Relaxed structures: Mn2Ir2SnSi

Biaxial strain was applied to Mn2Ir2SnSi in the (001) plane. Positive strain is tensile. Indices refer to the conventional cell of the ordered crystal (Pmn21). The atoms and the rest of the lattice relaxed, so that the only stress is the imposed one.

Mn2Ir2SnSi (Pmn21), -2% biaxial strain in the (001) plane, spin-polarized, relaxed in PBE (VASP):
{"group": "Pmn2_1", "cell": {"a": 3.983, "b": 6.034, "c": 7.745}, "sites": [["Ir", "2a", 0, 0.4541, 0.9337], ["Ir", "2a", 0, 0.8646, 0.5707], ["Mn", "2a", 0, 0.315, 0.2754], ["Mn", "2a", 0, 0.779, 0.2134], ["Si", "2a", 0, 0.4759, 0.6108], ["Sn", "2a", 0, 0.9721, 0.896]]}

Mn2Ir2SnSi (Pmn21), -1% biaxial strain in the (001) plane, spin-polarized, relaxed in PBE (VASP):
{"group": "Pmn2_1", "cell": {"a": 4.023, "b": 6.096, "c": 7.659}, "sites": [["Ir", "2a", 0, 0.4529, 0.9355], ["Ir", "2a", 0, 0.8633, 0.5687], ["Mn", "2a", 0, 0.3105, 0.2806], ["Mn", "2a", 0, 0.7724, 0.2094], ["Si", "2a", 0, 0.4803, 0.612], ["Sn", "2a", 0, 0.9808, 0.8938]]}

Mn2Ir2SnSi (Pmn21), +1% biaxial strain in the (001) plane, spin-polarized, relaxed in PBE (VASP):
{"group": "Pmn2_1", "cell": {"a": 4.105, "b": 6.219, "c": 7.509}, "sites": [["Ir", "2a", 0, 0.4504, 0.9375], ["Ir", "2a", 0, 0.8601, 0.5653], ["Mn", "2a", 0, 0.3035, 0.2864], ["Mn", "2a", 0, 0.7603, 0.2065], ["Si", "2a", 0, 0.4866, 0.6122], ["Sn", "2a", 0, 0.9917, 0.8921]]}

Mn2Ir2SnSi (Pmn21), +2% biaxial strain in the (001) plane, spin-polarized, relaxed in PBE (VASP):
{"group": "Pmn2_1", "cell": {"a": 4.145, "b": 6.28, "c": 7.437}, "sites": [["Ir", "2a", 0, 0.4491, 0.938], ["Ir", "2a", 0, 0.8586, 0.564], ["Mn", "2a", 0, 0.2998, 0.2879], ["Mn", "2a", 0, 0.7537, 0.2066], ["Si", "2a", 0, 0.4892, 0.6114], ["Sn", "2a", 0, 0.9958, 0.8922]]}

Mn2Ir2SnSi (Pmn21), +2% biaxial strain in the (001) plane, other dimensions held, spin-polarized, relaxed in PBE (VASP):
{"group": "Pmn2_1", "cell": {"a": 4.145, "b": 6.28, "c": 7.581}, "sites": [["Ir", "2a", 0, 0.4518, 0.9381], ["Ir", "2a", 0, 0.8606, 0.565], ["Mn", "2a", 0, 0.3029, 0.2857], ["Mn", "2a", 0, 0.7569, 0.2071], ["Si", "2a", 0, 0.4909, 0.6127], ["Sn", "2a", 0, 0.9949, 0.8914]]}
